Relaxed structures: TiRh3

A uniaxial stress strained TiRh3 along [111]. Positive strain is tensile. The atoms and the rest of the lattice relaxed, so that the only stress is the imposed one.

TiRh3 (Pm-3m), relaxed in BLYP (VASP):
{"group": "Pm-3m", "cell": {"a": 3.909}, "sites": [["Rh", "3c", 0, 0.5, 0.5], ["Ti", "1a", 0, 0, 0]]}

TiRh3 (Pm-3m), relaxed in HSE03 (our DFT code):
{"group": "Pm-3m", "cell": {"a": 3.806}, "sites": [["Rh", "3c", 0, 0.5, 0.5], ["Ti", "1a", 0, 0, 0]]}

TiRh3 (Pm-3m), -3% uniaxial strain along [111], relaxed in r2SCAN (our DFT code):
{"group": "R-3m", "cell": {"a": 5.441, "c": 6.419}, "sites": [["Rh", "9e", 0, 0.5, 0], ["Ti", "3a", 0, 0, 0]]}

TiRh3 (Pm-3m), -3% uniaxial strain along [111], relaxed in PBEsol (our DFT code):
{"group": "R-3m", "cell": {"a": 5.411, "c": 6.384}, "sites": [["Rh", "9e", 0, 0.5, 0], ["Ti", "3a", 0, 0, 0]]}

TiRh3 (Pm-3m), -3% uniaxial strain along [111], relaxed in BLYP (VASP):
{"group": "R-3m", "cell": {"a": 5.571, "c": 6.568}, "sites": [["Rh", "9e", 0, 0.5, 0], ["Ti", "3a", 0, 0, 0]]}

TiRh3 (Pm-3m), -3% uniaxial strain along [111], relaxed in BEEF-vdW (VASP):
{"group": "R-3m", "cell": {"a": 5.501, "c": 6.49}, "sites": [["Rh", "9e", 0, 0.5, 0], ["Ti", "3a", 0, 0, 0]]}

TiRh3 (Pm-3m), -3% uniaxial strain along [111], relaxed in HSE03 (our DFT code):
{"group": "R-3m", "cell": {"a": 5.42, "c": 6.394}, "sites": [["Rh", "9e", 0, 0.5, 0], ["Ti", "3a", 0, 0, 0]]}

TiRh3 (Pm-3m), -3% uniaxial strain along [111], relaxed in HSE06 (our DFT code):
{"group": "R-3m", "cell": {"a": 5.416, "c": 6.389}, "sites": [["Rh", "9e", 0, 0.5, 0], ["Ti", "3a", 0, 0, 0]]}

TiRh3 (Pm-3m), -1.5% uniaxial strain along [111], relaxed in r2SCAN (our DFT code):
{"group": "R-3m", "cell": {"a": 5.421, "c": 6.518}, "sites": [["Rh", "9e", 0, 0.5, 0], ["Ti", "3a", 0, 0, 0]]}

TiRh3 (Pm-3m), -1.5% uniaxial strain along [111], relaxed in PBEsol (our DFT code):
{"group": "R-3m", "cell": {"a": 5.391, "c": 6.482}, "sites": [["Rh", "9e", 0, 0.5, 0], ["Ti", "3a", 0, 0, 0]]}

TiRh3 (Pm-3m), -1.5% uniaxial strain along [111], relaxed in BLYP (VASP):
{"group": "R-3m", "cell": {"a": 5.548, "c": 6.67}, "sites": [["Rh", "9e", 0, 0.5, 0], ["Ti", "3a", 0, 0, 0]]}

TiRh3 (Pm-3m), -1.5% uniaxial strain along [111], relaxed in BEEF-vdW (VASP):
{"group": "R-3m", "cell": {"a": 5.481, "c": 6.591}, "sites": [["Rh", "9e", 0, 0.5, 0], ["Ti", "3a", 0, 0, 0]]}

TiRh3 (Pm-3m), -1.5% uniaxial strain along [111], relaxed in HSE03 (our DFT code):
{"group": "R-3m", "cell": {"a": 5.4, "c": 6.493}, "sites": [["Rh", "9e", 0, 0.5, 0], ["Ti", "3a", 0, 0, 0]]}

TiRh3 (Pm-3m), -1.5% uniaxial strain along [111], relaxed in HSE06 (our DFT code):
{"group": "R-3m", "cell": {"a": 5.396, "c": 6.488}, "sites": [["Rh", "9e", 0, 0.5, 0], ["Ti", "3a", 0, 0, 0]]}

TiRh3 (Pm-3m), +1.5% uniaxial strain along [111], relaxed in r2SCAN (our DFT code):
{"group": "R-3m", "cell": {"a": 5.387, "c": 6.716}, "sites": [["Rh", "9e", 0, 0.5, 0], ["Ti", "3a", 0, 0, 0]]}

TiRh3 (Pm-3m), +1.5% uniaxial strain along [111], relaxed in PBEsol (our DFT code):
{"group": "R-3m", "cell": {"a": 5.358, "c": 6.68}, "sites": [["Rh", "9e", 0, 0.5, 0], ["Ti", "3a", 0, 0, 0]]}

TiRh3 (Pm-3m), +1.5% uniaxial strain along [111], relaxed in BLYP (VASP):
{"group": "R-3m", "cell": {"a": 5.512, "c": 6.873}, "sites": [["Rh", "9e", 0, 0.5, 0], ["Ti", "3a", 0, 0, 0]]}

TiRh3 (Pm-3m), +1.5% uniaxial strain along [111], relaxed in BEEF-vdW (VASP):
{"group": "R-3m", "cell": {"a": 5.448, "c": 6.791}, "sites": [["Rh", "9e", 0, 0.5, 0], ["Ti", "3a", 0, 0, 0]]}

TiRh3 (Pm-3m), +1.5% uniaxial strain along [111], relaxed in HSE03 (our DFT code):
{"group": "R-3m", "cell": {"a": 5.366, "c": 6.691}, "sites": [["Rh", "9e", 0, 0.5, 0], ["Ti", "3a", 0, 0, 0]]}

TiRh3 (Pm-3m), +1.5% uniaxial strain along [111], relaxed in HSE06 (our DFT code):
{"group": "R-3m", "cell": {"a": 5.361, "c": 6.685}, "sites": [["Rh", "9e", 0, 0.5, 0], ["Ti", "3a", 0, 0, 0]]}

TiRh3 (Pm-3m), +3% uniaxial strain along [111], relaxed in r2SCAN (our DFT code):
{"group": "R-3m", "cell": {"a": 5.373, "c": 6.816}, "sites": [["Rh", "9e", 0, 0.5, 0], ["Ti", "3a", 0, 0, 0]]}

TiRh3 (Pm-3m), +3% uniaxial strain along [111], relaxed in PBEsol (our DFT code):
{"group": "R-3m", "cell": {"a": 5.344, "c": 6.779}, "sites": [["Rh", "9e", 0, 0.5, 0], ["Ti", "3a", 0, 0, 0]]}

TiRh3 (Pm-3m), +3% uniaxial strain along [111], relaxed in BLYP (VASP):
{"group": "R-3m", "cell": {"a": 5.496, "c": 6.974}, "sites": [["Rh", "9e", 0, 0.5, 0], ["Ti", "3a", 0, 0, 0]]}

TiRh3 (Pm-3m), +3% uniaxial strain along [111], relaxed in BEEF-vdW (VASP):
{"group": "R-3m", "cell": {"a": 5.434, "c": 6.892}, "sites": [["Rh", "9e", 0, 0.5, 0], ["Ti", "3a", 0, 0, 0]]}

TiRh3 (Pm-3m), +3% uniaxial strain along [111], relaxed in HSE03 (our DFT code):
{"group": "R-3m", "cell": {"a": 5.351, "c": 6.79}, "sites": [["Rh", "9e", 0, 0.5, 0], ["Ti", "3a", 0, 0, 0]]}

TiRh3 (Pm-3m), +3% uniaxial strain along [111], relaxed in HSE06 (our DFT code):
{"group": "R-3m", "cell": {"a": 5.347, "c": 6.784}, "sites": [["Rh", "9e", 0, 0.5, 0], ["Ti", "3a", 0, 0, 0]]}

TiRh3 (Pm-3m), +3% uniaxial strain along [111], other dimensions held, relaxed in r2SCAN (our DFT code):
{"group": "R-3m", "cell": {"a": 5.403, "c": 6.816}, "sites": [["Rh", "9e", 0, 0.5, 0], ["Ti", "3a", 0, 0, 0]]}

TiRh3 (Pm-3m), +3% uniaxial strain along [111], other dimensions held, relaxed in PBEsol (our DFT code):
{"group": "R-3m", "cell": {"a": 5.373, "c": 6.779}, "sites": [["Rh", "9e", 0, 0.5, 0], ["Ti", "3a", 0, 0, 0]]}

TiRh3 (Pm-3m), +3% uniaxial strain along [111], other dimensions held, relaxed in BLYP (VASP):
{"group": "R-3m", "cell": {"a": 5.529, "c": 6.974}, "sites": [["Rh", "9e", 0, 0.5, 0], ["Ti", "3a", 0, 0, 0]]}

TiRh3 (Pm-3m), +3% uniaxial strain along [111], other dimensions held, relaxed in BEEF-vdW (VASP):
{"group": "R-3m", "cell": {"a": 5.463, "c": 6.892}, "sites": [["Rh", "9e", 0, 0.5, 0], ["Ti", "3a", 0, 0, 0]]}

TiRh3 (Pm-3m), +3% uniaxial strain along [111], other dimensions held, relaxed in HSE03 (our DFT code):
{"group": "R-3m", "cell": {"a": 5.382, "c": 6.79}, "sites": [["Rh", "9e", 0, 0.5, 0], ["Ti", "3a", 0, 0, 0]]}

TiRh3 (Pm-3m), +3% uniaxial strain along [111], other dimensions held, relaxed in HSE06 (our DFT code):
{"group": "R-3m", "cell": {"a": 5.378, "c": 6.784}, "sites": [["Rh", "9e", 0, 0.5, 0], ["Ti", "3a", 0, 0, 0]]}
